Relaxed structures: Sc2Ni6B

In Sc2Ni6B, one B atom in 4 was replaced by C, Al or Ga. All runs used one cell of 36 atoms, in which the atoms and the lattice relaxed.

C substituting for B in Sc2Ni6B (Fm-3m), 1 in 4, relaxed in r2SCAN:
{"group": "Pm-3m", "cell": {"a": 7.505}, "sites": [["B", "3c", 0, 0.5, 0.5], ["C", "1a", 0, 0, 0], ["Ni", "6e", 0, 0, 0.254], ["Ni", "6f", 0.2611, 0.5, 0.5], ["Ni", "12h", 0, 0.2375, 0.5], ["Sc", "8g", 0.2511, 0.2511, 0.2511]]}

C substituting for B in Sc2Ni6B (Fm-3m), 1 in 4, relaxed in PBEsol:
{"group": "Pm-3m", "cell": {"a": 7.472}, "sites": [["B", "3c", 0, 0.5, 0.5], ["C", "1a", 0, 0, 0], ["Ni", "6e", 0, 0, 0.2543], ["Ni", "6f", 0.2615, 0.5, 0.5], ["Ni", "12h", 0, 0.2372, 0.5], ["Sc", "8g", 0.2511, 0.2511, 0.2511]]}

C substituting for B in Sc2Ni6B (Fm-3m), 1 in 4, relaxed in HSE06:
{"group": "Pm-3m", "cell": {"a": 7.509}, "sites": [["B", "3c", 0, 0.5, 0.5], ["C", "1a", 0, 0, 0], ["Ni", "6e", 0, 0, 0.2528], ["Ni", "6f", 0.2597, 0.5, 0.5], ["Ni", "12h", 0, 0.2391, 0.5], ["Sc", "8g", 0.2503, 0.2503, 0.2503]]}

Al substituting for B in Sc2Ni6B (Fm-3m), 1 in 4, relaxed in r2SCAN:
{"group": "Pm-3m", "cell": {"a": 7.601}, "sites": [["Al", "1a", 0, 0, 0], ["B", "3c", 0, 0.5, 0.5], ["Ni", "6e", 0, 0, 0.2988], ["Ni", "6f", 0.2619, 0.5, 0.5], ["Ni", "12h", 0, 0.2458, 0.5], ["Sc", "8g", 0.2488, 0.2488, 0.2488]]}

Al substituting for B in Sc2Ni6B (Fm-3m), 1 in 4, relaxed in PBEsol:
{"group": "Pm-3m", "cell": {"a": 7.571}, "sites": [["Al", "1a", 0, 0, 0], ["B", "3c", 0, 0.5, 0.5], ["Ni", "6e", 0, 0, 0.2988], ["Ni", "6f", 0.2622, 0.5, 0.5], ["Ni", "12h", 0, 0.2455, 0.5], ["Sc", "8g", 0.2489, 0.2489, 0.2489]]}

Al substituting for B in Sc2Ni6B (Fm-3m), 1 in 4, relaxed in HSE06:
{"group": "Pm-3m", "cell": {"a": 7.603}, "sites": [["Al", "1a", 0, 0, 0], ["B", "3c", 0, 0.5, 0.5], ["Ni", "6e", 0, 0, 0.2957], ["Ni", "6f", 0.2604, 0.5, 0.5], ["Ni", "12h", 0, 0.2466, 0.5], ["Sc", "8g", 0.2495, 0.2495, 0.2495]]}

Ga substituting for B in Sc2Ni6B (Fm-3m), 1 in 4, relaxed in r2SCAN:
{"group": "Pm-3m", "cell": {"a": 7.602}, "sites": [["B", "3c", 0, 0.5, 0.5], ["Ga", "1a", 0, 0, 0], ["Ni", "6e", 0, 0, 0.2995], ["Ni", "6f", 0.2618, 0.5, 0.5], ["Ni", "12h", 0, 0.2458, 0.5], ["Sc", "8g", 0.2489, 0.2489, 0.2489]]}

Ga substituting for B in Sc2Ni6B (Fm-3m), 1 in 4, relaxed in PBEsol:
{"group": "Pm-3m", "cell": {"a": 7.571}, "sites": [["B", "3c", 0, 0.5, 0.5], ["Ga", "1a", 0, 0, 0], ["Ni", "6e", 0, 0, 0.2993], ["Ni", "6f", 0.2622, 0.5, 0.5], ["Ni", "12h", 0, 0.2455, 0.5], ["Sc", "8g", 0.2489, 0.2489, 0.2489]]}

Ga substituting for B in Sc2Ni6B (Fm-3m), 1 in 4, relaxed in HSE06:
{"group": "Pm-3m", "cell": {"a": 7.607}, "sites": [["B", "3c", 0, 0.5, 0.5], ["Ga", "1a", 0, 0, 0], ["Ni", "6e", 0, 0, 0.298], ["Ni", "6f", 0.2602, 0.5, 0.5], ["Ni", "12h", 0, 0.247, 0.5], ["Sc", "8g", 0.2489, 0.2489, 0.2489]]}
